Relaxed structures: Fe3CoPd2

In Fe3CoPd2, every Pd atom was replaced by Mn, Ni or Pt. Each began in the structure of Fe3CoPd2, and the atoms and the lattice relaxed within its symmetry.

Fe3CoPd2 (C2/m), spin-polarized, relaxed in r2SCAN:
{"group": "C2/m", "cell": {"a": 7.989, "b": 3.857, "c": 5.225, "beta": 103.4}, "sites": [["Co", "2d", 0, 0.5, 0.5], ["Fe", "2b", 0, 0.5, 0], ["Fe", "4i", 0.17, 0, 0.3495], ["Pd", "4i", 0.1622, 0, 0.8376]]}

Fe3CoNi2 (C2/m), spin-polarized, relaxed in PBEsol:
{"group": "C2/m", "cell": {"a": 7.77, "b": 3.531, "c": 4.94, "beta": 107.56}, "sites": [["Co", "2d", 0, 0.5, 0.5], ["Fe", "2b", 0, 0.5, 0], ["Fe", "4i", 0.1667, 0, 0.3344], ["Ni", "4i", 0.1672, 0, 0.8361]]}

Fe3CoPt2 (C2/m), spin-polarized, relaxed in r2SCAN:
{"group": "C2/m", "cell": {"a": 8.017, "b": 3.866, "c": 5.255, "beta": 102.94}, "sites": [["Co", "2d", 0, 0.5, 0.5], ["Fe", "2b", 0, 0.5, 0], ["Fe", "4i", 0.1643, 0, 0.341], ["Pt", "4i", 0.1662, 0, 0.8304]]}

Fe3CoNi2 (C2/m), held on the lattice of Fe3CoPd2, spin-polarized, relaxed in PBEsol:
{"group": "C2/m", "cell": {"a": 8.125, "b": 3.722, "c": 5.176, "beta": 107.58}, "sites": [["Co", "2d", 0, 0.5, 0.5], ["Fe", "2b", 0, 0.5, 0], ["Fe", "4i", 0.1671, 0, 0.3343], ["Ni", "4i", 0.1675, 0, 0.8372]]}
